Relaxed structures: TiZnGa2

In TiZnGa2, a fraction x of the Zn atoms was replaced by Cu. Every composition used one cell of 12 atoms with 3 of these sites, and the atoms and the lattice relaxed.

TiZnGa2 (C2/m), relaxed in r2SCAN (our DFT code):
{"group": "C2/m", "cell": {"a": 5.557, "b": 5.558, "c": 3.845, "beta": 90.06}, "sites": [["Ga", "4f", 0.25, 0.25, 0.5], ["Ti", "2a", 0, 0, 0], ["Zn", "2b", 0, 0.5, 0]]}

TiZnGa2 (C2/m), relaxed in PBEsol (our DFT code):
{"group": "C2/m", "cell": {"a": 5.529, "b": 5.531, "c": 3.822, "beta": 90.04}, "sites": [["Ga", "4f", 0.25, 0.25, 0.5], ["Ti", "2a", 0, 0, 0], ["Zn", "2b", 0, 0.5, 0]]}

TiZnGa2 (C2/m), relaxed in SOGGA11 (VASP):
{"group": "C2/m", "cell": {"a": 5.714, "b": 5.716, "c": 3.941, "beta": 90.09}, "sites": [["Ga", "4f", 0.25, 0.25, 0.5], ["Ti", "2a", 0, 0, 0], ["Zn", "2b", 0, 0.5, 0]]}

TiZnGa2 (C2/m), relaxed in r2SCAN+D3(BJ)-ATM (our DFT code):
{"group": "C2/m", "cell": {"a": 5.533, "b": 5.535, "c": 3.83, "beta": 90.08}, "sites": [["Ga", "4f", 0.25, 0.25, 0.5], ["Ti", "2a", 0, 0, 0], ["Zn", "2b", 0, 0.5, 0]]}

TiZnGa2 (C2/m), relaxed in HSE06 (our DFT code):
{"group": "C2/m", "cell": {"a": 5.579, "b": 5.577, "c": 3.859, "beta": 90.04}, "sites": [["Ga", "4f", 0.25, 0.25, 0.5], ["Ti", "2a", 0, 0, 0], ["Zn", "2b", 0, 0.5, 0]]}

TiZnGa2 (C2/m), relaxed in LDA (SIESTA):
{"group": "C2/m", "cell": {"a": 5.468, "b": 5.47, "c": 3.776, "beta": 90.04}, "sites": [["Ga", "4f", 0.25, 0.25, 0.5], ["Ti", "2a", 0, 0, 0], ["Zn", "2b", 0, 0.5, 0]]}

Ti3Zn2CuGa6 (C2/m), relaxed in PBEsol (our DFT code):
{"group": "C2/m", "cell": {"a": 9.369, "b": 5.512, "c": 6.695, "beta": 91.44}, "sites": [["Cu", "2c", 0, 0, 0.5], ["Ga", "4f", 0.25, 0.25, 0.5], ["Ga", "8j", 0.0819, 0.2455, 0.8271], ["Ti", "2d", 0, 0.5, 0.5], ["Ti", "4i", 0.1684, 0, 0.1636], ["Zn", "4i", 0.1645, 0.5, 0.1648]]}

Ti3Zn2CuGa6 (C2/m), relaxed in SOGGA11 (VASP):
{"group": "C2/m", "cell": {"a": 9.668, "b": 5.693, "c": 6.909, "beta": 91.5}, "sites": [["Cu", "2c", 0, 0, 0.5], ["Ga", "4f", 0.25, 0.25, 0.5], ["Ga", "8j", 0.0821, 0.245, 0.8266], ["Ti", "2d", 0, 0.5, 0.5], ["Ti", "4i", 0.1682, 0, 0.1637], ["Zn", "4i", 0.164, 0.5, 0.1642]]}

Ti3Zn2CuGa6 (C2/m), relaxed in r2SCAN+D3(BJ)-ATM (our DFT code):
{"group": "C2/m", "cell": {"a": 9.388, "b": 5.518, "c": 6.701, "beta": 91.39}, "sites": [["Cu", "2c", 0, 0, 0.5], ["Ga", "4f", 0.25, 0.25, 0.5], ["Ga", "8j", 0.082, 0.2455, 0.8272], ["Ti", "2d", 0, 0.5, 0.5], ["Ti", "4i", 0.1683, 0, 0.1636], ["Zn", "4i", 0.1646, 0.5, 0.165]]}

Ti3Zn2CuGa6 (C2/m), relaxed in HSE06 (our DFT code):
{"group": "C2/m", "cell": {"a": 9.455, "b": 5.565, "c": 6.757, "beta": 91.46}, "sites": [["Cu", "2c", 0, 0, 0.5], ["Ga", "4f", 0.25, 0.25, 0.5], ["Ga", "8j", 0.0819, 0.2456, 0.8272], ["Ti", "2d", 0, 0.5, 0.5], ["Ti", "4i", 0.1683, 0, 0.1634], ["Zn", "4i", 0.1646, 0.5, 0.165]]}

Ti3Zn2CuGa6 (C2/m), relaxed in LDA (SIESTA):
{"group": "C2/m", "cell": {"a": 9.273, "b": 5.454, "c": 6.623, "beta": 91.45}, "sites": [["Cu", "2c", 0, 0, 0.5], ["Ga", "4f", 0.25, 0.25, 0.5], ["Ga", "8j", 0.082, 0.2459, 0.8277], ["Ti", "2d", 0, 0.5, 0.5], ["Ti", "4i", 0.1682, 0, 0.1638], ["Zn", "4i", 0.1647, 0.5, 0.1649]]}

Ti3ZnCu2Ga6 (C2/m), relaxed in PBEsol (our DFT code):
{"group": "C2/m", "cell": {"a": 9.324, "b": 5.5, "c": 6.653, "beta": 91.89}, "sites": [["Cu", "4i", 0.169, 0, 0.6686], ["Ga", "4e", 0.25, 0.25, 0], ["Ga", "8j", 0.0851, 0.2458, 0.3392], ["Ti", "2a", 0, 0, 0], ["Ti", "4i", 0.1649, 0.5, 0.6694], ["Zn", "2b", 0, 0.5, 0]]}

TiCuGa2 (C2/m), relaxed in r2SCAN (our DFT code):
{"group": "C2/m", "cell": {"a": 5.511, "b": 5.51, "c": 3.755, "beta": 90.07}, "sites": [["Cu", "2b", 0, 0.5, 0], ["Ga", "4f", 0.25, 0.25, 0.5], ["Ti", "2a", 0, 0, 0]]}

TiCuGa2 (C2/m), relaxed in PBEsol (our DFT code):
{"group": "C2/m", "cell": {"a": 5.486, "b": 5.485, "c": 3.729, "beta": 90.06}, "sites": [["Cu", "2b", 0, 0.5, 0], ["Ga", "4f", 0.25, 0.25, 0.5], ["Ti", "2a", 0, 0, 0]]}

TiCuGa2 (C2/m), relaxed in SOGGA11 (VASP):
{"group": "C2/m", "cell": {"a": 5.653, "b": 5.653, "c": 3.851, "beta": 90.14}, "sites": [["Cu", "2b", 0, 0.5, 0], ["Ga", "4f", 0.25, 0.25, 0.5], ["Ti", "2a", 0, 0, 0]]}
